MgPdInSn (P3m1)

The starting structure is a calculated one from the Alexandria database (agm005191975).

Method
Structure relaxed by r2SCAN in our DFT code. Relaxed separately: the hybrid HSE06 (our DFT code).

Computing times, on virtual CPUs of a shared AMD EPYC server
Method | k-points | One run
r2SCAN (our DFT code) | 10×10×7 | 58 s on 1 CPU
r2SCAN+SOC (our DFT code) | 10×10×7 | 1.9 min on 1 CPU
HSE06 (our DFT code) | 8×8×6 | 45 s on 4 CPUs
One run is the wall time to compute the 4-atom cell from scratch, at fixed geometry with those k-points, plus any analysis of its bands, orbitals and charges, which differs between methods.

The plasma energy is the unscreened one, from the bands' slopes on the Fermi surface, which was sampled on a fine grid of its own, and not on the k-mesh. It is not the plasmon's energy, which is shifted by transitions between bands. Among metals that have been measured, Drude fits to optical data mostly come within 10% of such values for simple and noble metals. They are up to about 40% lower for transition metals and their compounds, and lower still for strongly correlated ones. The mean over directions is a root mean square. The resistivity is only the part that phonons cause in a perfect, ordered crystal, by the Boltzmann equation with harmonic phonons and no thermal expansion. In tests, half of 74 compounds measured 1.1 to 2 times r2SCAN's value, or 1.2 to 2.1 times PBEsol's, in part from their defects. A quarter measured more, carbides often several times as much, and a few about a third less than was computed. The mean over directions is the inverse of the mean conductivity, and is near a polycrystal's value. HSE06 tends to make a metal's bands too wide and its moments too large, so a GGA is often nearer to measurement.

Structure
The crystal is trigonal (P3m1). Its primitive cell in POSCAR format:
MgPdInSn
1.0
4.4097 0 0
-2.2049 3.8189 0
0 0 5.4496
Mg Pd In Sn
1 1 1 1
Direct
0 0 0.9999
0.3333 0.6667 0.1511
0.3333 0.6667 0.657
0.6667 0.3333 0.346

Properties
Property | Method and value
Formation energy (eV/atom) | r2SCAN gives −0.367, HSE06 gives −0.425
Volume per atom (Å³) | r2SCAN gives 22.94, HSE06 gives 23.08
Resistivity from phonons at 300 K (mean over directions), in μΩ cm | r2SCAN gives 14.1
Drude plasma energy (mean over directions), in eV | r2SCAN gives 5.65

It has no band gap in r2SCAN. It has none in HSE06 either. Local-orbital PBEsol in the program CP2K has no result, as it failed a test of convergence. OFR2 in the program VASP has no result, as it failed a test of convergence.

Stability
At 0 K, r2SCAN finds no imaginary vibration in a supercell of 128 atoms.